Crystal record: Ca2BiO3 (Immm)

Ca2BiO3 was modelled from Ba2BiO3 (Immm) by replacing Ba by Ca.

Structure relaxed by r2SCAN in a DFT program. Relaxed separately: the hybrid HSE06 and the machine-learned potential SevenNet-0.

Computing times, on virtual CPUs of a shared Intel Xeon server
Method | k-points | One run
r2SCAN | 10×10×10 | 3 min on 1 CPU
r2SCAN+rVV10 | 10×10×10 | 3.4 min on 1 CPU
HSE06 | 8×8×8 | 3.4 min on 6 CPUs
SevenNet-0 | n/a | under 1 s on 1 CPU
One run is the wall time to compute the 6-atom cell from scratch, at fixed geometry with those k-points, plus any analysis of its bands, orbitals and charges, which differs between methods.

A machine-learned potential finds that this structure, once disturbed, distorts and gains at least 228 meV per atom. HSE06 tends to make a metal's bands too wide and its moments too large, so a GGA is often nearer to measurement. The density of states is a broadened average over interpolated bands, and can be 20% or more from the value at the Fermi level itself.

Property | Method and value
Formation energy (eV/atom) | r2SCAN gives −2.140, HSE06 gives −1.930, SevenNet-0 gives −1.986
Volume per atom (Å³) | r2SCAN gives 16.20, HSE06 gives 16.24, SevenNet-0 gives 16.54
Density of states at E_F (states/eV per atom) | r2SCAN gives 0.05, HSE06 gives 0.04
Highest phonon at Γ (cm⁻¹) | r2SCAN gives 562, SevenNet-0 gives 531

It has no band gap in r2SCAN, and the states at the Fermi level are mainly Bi p and O p. It has none in HSE06 either.

At 0 K, r2SCAN finds it unstable, with imaginary vibration at the zone centre (down to 207i cm⁻¹).

data_Ca2BiO3
_symmetry_space_group_name_H-M 'Immm'
_symmetry_Int_Tables_number 71
_cell_length_a 3.371
_cell_length_b 4.428
_cell_length_c 13.02
_cell_angle_alpha 90
_cell_angle_beta 90
_cell_angle_gamma 90
loop_
_atom_site_label
_atom_site_fract_x
_atom_site_fract_y
_atom_site_fract_z
O1 0 0.5 0
O2 0 0 0.1777
Ca1 0 0 0.3435
Bi1 0 0 0